Relaxed structures: Ti2SiGe

Biaxial strain was applied to Ti2SiGe in the (100) plane. Positive strain is tensile. Indices refer to the conventional cell of the ordered crystal (Pmma). On the hexagonal axes of the simpler crystal in which Si and Ge aren't told apart, (100) is of the type {0001}. The atoms and the rest of the lattice relaxed, so that the only stress is the imposed one.

Ti2SiGe (Pmma), +1.5% biaxial strain in the (100) plane, relaxed in PBEsol (GPAW):
{"group": "Pmma", "cell": {"a": 6.366, "b": 3.543, "c": 6.095}, "sites": [["Ge", "2f", 0.25, 0.5, 0.8344], ["Si", "2e", 0.25, 0, 0.3341], ["Ti", "2a", 0, 0, 0], ["Ti", "2d", 0, 0.5, 0.5]]}

Ti2SiGe (Pmma), +3% biaxial strain in the (100) plane, relaxed in PBEsol (GPAW):
{"group": "Pmma", "cell": {"a": 6.279, "b": 3.596, "c": 6.185}, "sites": [["Ge", "2f", 0.25, 0.5, 0.8343], ["Si", "2e", 0.25, 0, 0.3341], ["Ti", "2a", 0, 0, 0], ["Ti", "2d", 0, 0.5, 0.5]]}

Ti2SiGe (Pmma), +4.5% biaxial strain in the (100) plane, relaxed in PBEsol (GPAW):
{"group": "Pmma", "cell": {"a": 6.202, "b": 3.648, "c": 6.275}, "sites": [["Ge", "2f", 0.25, 0.5, 0.1658], ["Si", "2e", 0.25, 0, 0.6659], ["Ti", "2a", 0, 0, 0], ["Ti", "2d", 0, 0.5, 0.5]]}

Ti2SiGe (Pmma), +4.5% biaxial strain in the (100) plane, other dimensions held, relaxed in PBEsol (GPAW):
{"group": "Pmma", "cell": {"a": 6.465, "b": 3.648, "c": 6.275}, "sites": [["Ge", "2f", 0.25, 0.5, 0.8343], ["Si", "2e", 0.25, 0, 0.3339], ["Ti", "2a", 0, 0, 0], ["Ti", "2d", 0, 0.5, 0.5]]}
